NiAgAs (F-43m)

NiAgAs was derived from NiZnAs (F-43m) by replacing Zn by Ag.

Method
The geometry is from PBEsol (VASP, 520 eV cutoff) under symmetry constraints. Values from the hybrid HSE06 (VASP), the machine-learned potential PET-OMat-S and r2SCAN (GPAW) follow a separate relaxation.

Computing times, on virtual CPUs of a shared Intel Xeon server
Method | k-points | One run
PBEsol (VASP) | 11×11×11 | not given
r2SCAN (GPAW) | 11×11×11 | 82 s on 2 CPUs
mBEEF (VASP) | 11×11×11 | not given
HSE12 (VASP) | 10×10×10 | not given
HSE06 (VASP) | 10×10×10 | not given
RPA@r2SCAN (VASP) | n/a | not given
PET-OMat-S | n/a | under 1 s on 1 CPU
PBEsol+DMFT (w2dynamics) | 18×18×18 | not given
One run is the wall time to compute the 3-atom cell from scratch, at fixed geometry with those k-points, plus any analysis of its bands, orbitals and charges, which differs between methods. HSE12 (VASP) takes its exact exchange from every second k-point along each axis. HSE06 (VASP) takes its exact exchange from every second k-point along each axis. The RPA's time for a cell covers about twenty starts of its program, on the primitive cell and several k-meshes, which count as one run. DMFT's k-points and times are for primitive cells, which can have fewer atoms, and one run covers its bands and all the iterations of its loop.

The properties listed below are for a state with no moment on Ni. The Fermi velocity is from interpolated bands, which at times puts it 10 to 20% too low. HSE06 tends to make a metal's bands too wide and its moments too large, so a GGA is often nearer to measurement. The density of states is a broadened average over interpolated bands, and can be 20% or more from the value at the Fermi level itself.

Structure
The crystal is cubic (F-43m). Its primitive cell in extended XYZ format, in Å:
3
Lattice="0 2.8807 2.8807 2.8807 0 2.8807 2.8807 2.8807 0" pbc="T T T"
Ni 0 0 0
Ag 4.321 4.321 4.321
As 1.44 1.44 1.44

Stability
At 0 K, PBEsol finds no imaginary vibration at the zone centre. In PBEsol it is unstable against its elements. The RPA's numerical error is about 5 meV per atom in a crystal with a clear gap and 15 in one without, or at times three times that, so it doesn't resolve smaller differences. Its formation energies count from magnetic elements whose own energies can be 0.1 to 0.2 eV per atom off. In RPA@r2SCAN (VASP), at the PBEsol geometry and so with some strain energy, this crystal's formation energy from the elements is 0.097 eV/atom.

Properties
Formation energy (eV/atom): PBEsol gives 0.056, HSE06 gives 0.083, PET-OMat-S gives 0.069, r2SCAN gives 0.088
Volume per atom (Å³): PBEsol gives 15.94, HSE06 gives 16.18, PET-OMat-S gives 16.78, r2SCAN gives 16.32
Bulk modulus (GPa): PBEsol gives 125, PET-OMat-S gives 107, r2SCAN gives 120
Density of states at E_F (states/eV per atom): PBEsol gives 0.62, HSE06 gives 0.43, r2SCAN gives 0.61
Shear modulus (GPa): PBEsol gives 9, PET-OMat-S gives 8, r2SCAN gives 7
Debye temperature from elasticity (K): PBEsol gives 144, PET-OMat-S gives 131, r2SCAN gives 124
Highest phonon at Γ (cm⁻¹): PBEsol gives 231, PET-OMat-S gives 212, r2SCAN gives 224
Mean Fermi velocity (10⁵ m/s): PBEsol gives 5.9, HSE06 gives 8.9, r2SCAN gives 6.1

It has no band gap in PBEsol. It has none in HSE12 or HSE06 either. Dynamical mean-field theory (PBEsol+DMFT in w2dynamics; U = 8.5 eV and J = 0.93 eV on Ni d; a static U of 2 eV on As p) describes the paramagnet at 600 K. Such results depend on U and J, and some true Mott insulators stay metals. The paramagnet is a Fermi liquid. It has a mass enhancement of 1.3 and no large unscreened d moment.